Orthorhombic ScFe2Ge2 from first principles

The starting structure is that of ScFe2Si2 (Pma2), with Si replaced by Ge.

Method
VASP relaxed the atoms and the lattice in PBE, with PBE PAW potentials (Sc_sv, Fe_pv, Ge_d), a 520 eV cutoff, Gaussian smearing of 0.1 eV and 5×4×4 k-points along the computed cell's own vectors. The spins are collinear and spin–orbit coupling is left out, so no moment has an orbital part. An atom's moment is the part within a sphere round it, so the atoms' moments needn't add up to the cell's. In a test, such moments on V to Ni lay typically 0.2 to 0.4 μB from measured ordered moments. In a test, a search of spin orders like the one below ended with antiparallel spins for three in four known antiferromagnets, and with parallel ones for seven in eight ferromagnets.

Computing times, on virtual CPUs of a shared Intel Xeon server
Method | k-points | Work | Runs | Total CPU time
PBE (VASP) | 5×4×4 | 1 cell of 20 atoms, relaxed | 8 | 15 h
A total includes any relaxation, mostly from another method's geometry, and further runs for band edges, spin states, other properties or references, whose cells and meshes can differ.

The PBE formation energy is against the pure elements, each relaxed by the same method, and has no fitted corrections. In a test on known compounds, such values lay typically 0.05 eV per atom from measured enthalpies, and over 0.18 in one case of ten. It doesn't show whether the crystal is stable against other compounds.

Structure
The crystal is orthorhombic (Pbcm). Its 20-atom cell in POSCAR format:
ScFe2Ge2
1.0
5.1782 0 0
0 7.2563 0
0 0 7.6616
Sc Fe Ge
4 8 8
Direct
0.25 0.6594 0.2452
0.75 0.8406 0.7548
0.25 0.1594 0.7548
0.75 0.3406 0.2452
0.25 0.2637 0.1142
0.75 0.2363 0.8858
0.25 0.7637 0.8858
0.75 0.7363 0.1142
0.5 0.5 0.6189
0 0 0.3811
0.5 0 0.3811
0 0.5 0.6189
0.25 0.3057 0.4136
0.75 0.1943 0.5864
0.25 0.8057 0.5864
0.75 0.6943 0.4136
0.5 0.5 0.9513
0 0 0.0487
0.5 0 0.0487
0 0.5 0.9513

Spin moments in μB, in the same order of atoms:
PBE: 0.02 −0.02 −0.02 0.02 −0.58 0.58 0.58 −0.58 1.98 −1.98 −1.98 1.98 0.01 −0.01 −0.01 0.01 −0.01 0.01 0.01 −0.01

Results
Net spin moment of the 20-atom cell: PBE gives 0.00 μB
Formation energy: PBE gives −0.459 eV/atom
Volume: PBE gives 14.39 Å³ per atom

In PBE the state given has antiparallel spins that cancel, and a gap at the computed k-points. Its spins started with sizes of 3 μB on some of the Fe. The crystal was first relaxed from a start with parallel spins, and two other patterns of signs were then tried at that geometry. The lower lay 48 meV per atom of Fe below the first state, so it was relaxed in its turn and is the one given. The first had antiparallel spins that don't cancel, with a net moment of 4.43 μB for this cell. An order that wasn't tried may lie lower. The relaxation kept the symmetry of the atoms and their starting spins. Any distortions of under 0.02 Å were then averaged out. The crystal started in the space group Pma2 and ended in Pbcm. That change may belong to this one state at 0 K, and need not be seen in a sample.